Relaxed structures: SrIr2

A uniaxial stress strained SrIr2 along [111]. Positive strain is tensile. The atoms and the rest of the lattice relaxed, so that the only stress is the imposed one.

SrIr2 (Fd-3m), -1.2% uniaxial strain along [111], relaxed in PBE (VASP):
{"group": "R-3m", "cell": {"a": 5.503, "c": 13.265}, "sites": [["Ir", "3a", 0, 0, 0], ["Ir", "9d", 0, 0.5, 0.5], ["Sr", "6c", 0, 0, 0.375]]}

SrIr2 (Fd-3m), -2.4% uniaxial strain along [111], relaxed in PBE (VASP):
{"group": "R-3m", "cell": {"a": 5.526, "c": 13.104}, "sites": [["Ir", "3a", 0, 0, 0], ["Ir", "9d", 0, 0.5, 0.5], ["Sr", "6c", 0, 0, 0.375]]}

SrIr2 (Fd-3m), -3.6% uniaxial strain along [111], relaxed in PBE (VASP):
{"group": "R-3m", "cell": {"a": 5.55, "c": 12.943}, "sites": [["Ir", "3a", 0, 0, 0], ["Ir", "9d", 0, 0.5, 0.5], ["Sr", "6c", 0, 0, 0.3751]]}

SrIr2 (Fd-3m), -3.6% uniaxial strain along [111], other dimensions held, relaxed in PBE (VASP):
{"group": "R-3m", "cell": {"a": 5.481, "c": 12.943}, "sites": [["Ir", "3a", 0, 0, 0], ["Ir", "9d", 0, 0.5, 0.5], ["Sr", "6c", 0, 0, 0.3752]]}
